Computed properties of VInAsF6 (P3)

This crystal was derived from VInSbF6 (P3) by replacing Sb by As.

Our DFT code relaxed the cell in r2SCAN, with our DFT code's soft PAW datasets, plane waves to 500 eV, Gaussian smearing of 0.02 eV. A copy was also relaxed with the hybrid HSE06 (our DFT code) and PBEsol (our DFT code).

Computing times, on virtual CPUs of a shared AMD EPYC server
Method | k-points | One run
r2SCAN (our DFT code) | 5×5×5 | 80 s on 1 CPU
PBEsol (our DFT code) | 5×5×5 | 65 s on 1 CPU
mBJ (VASP) | 5×5×5 | not given
TASK (VASP) | 5×5×5 | not given
HSE06 (our DFT code) | 3×3×3 | 45 s on 2 CPUs
N12-SX (VASP) | 3×3×3 | not given
PBEsol+DMFT (w2dynamics) | 8×8×6 | not given
One run is the wall time to compute the 9-atom cell from scratch, at fixed geometry with those k-points, plus any analysis of its bands, orbitals and charges, which differs between methods. Semilocal runs correct the energies, forces and stresses of HSE06 (our DFT code) for a coarse k-mesh, and a single run's time leaves them out. DMFT's k-points and times are for primitive cells, which can have fewer atoms, and one run covers its bands and all the iterations of its loop.

The cell's proportions changed by 31% as it relaxed. Relaxed with PBEsol (GPAW) in place of PBEsol (our DFT code), this cell has proportions that differ by 3%, so its geometry is uncertain. The HSE06 k-mesh is coarse, which can put its gap about 0.05 eV off. Bulk VInAsF6 was computed with parallel spins. At its relaxed geometry under PBEsol, the lower of two antiparallel starts ends within 15 meV per magnetic atom, so the true order is left open.

The crystal is trigonal (P3). Its primitive cell in extended XYZ format, in Å:
9
Lattice="-2.8371 -4.9139 0 5.6741 0 0 0 0 6.452" pbc="T T T"
F 3.98 -0.312 2.099
F 1.117 -1.312 2.099
F 3.415 -3.291 2.099
F -0.99 -2.198 4.086
F -0.438 -4.672 4.086
F 1.428 -2.957 4.086
V 2.837 -1.638 3.094
In 0 0 0.535
As 0 -3.276 3.015

Band gap (eV): r2SCAN gives 1.78, HSE06 gives 3.29, PBEsol gives 0.88
Formation energy (eV/atom): r2SCAN gives −2.325, HSE06 gives −2.353, PBEsol gives −2.030
Spin moment per atom (μB): r2SCAN gives 0.33, HSE06 gives 0.33, PBEsol gives 0.33
Volume per atom (Å³): r2SCAN gives 19.99, HSE06 gives 21.72, PBEsol gives 18.64

In r2SCAN the valence edge is mainly V d. In GPAW, PBEsol gives a volume per atom of 18.11 Å³ (while in our DFT code it gives 18.64 Å³). The machine-learned potential MACE-MPA-0 has no result, as it relaxes the crystal to another structure. Dynamical mean-field theory (PBEsol+DMFT in w2dynamics; U = 5.8 eV and J = 0.64 eV on V d; a static U of 2 eV on As p and 12 eV on F p) describes the paramagnet at 600 K. Such results depend on U and J, and a gap is typically 0.6 eV off. The paramagnet is an insulator, whose states are 56% V d just below the gap and 2% just above. It has a gap of about 3.5 eV and unscreened d moments of up to 3.0 μB.

At 0 K, r2SCAN finds no imaginary vibration at the zone centre.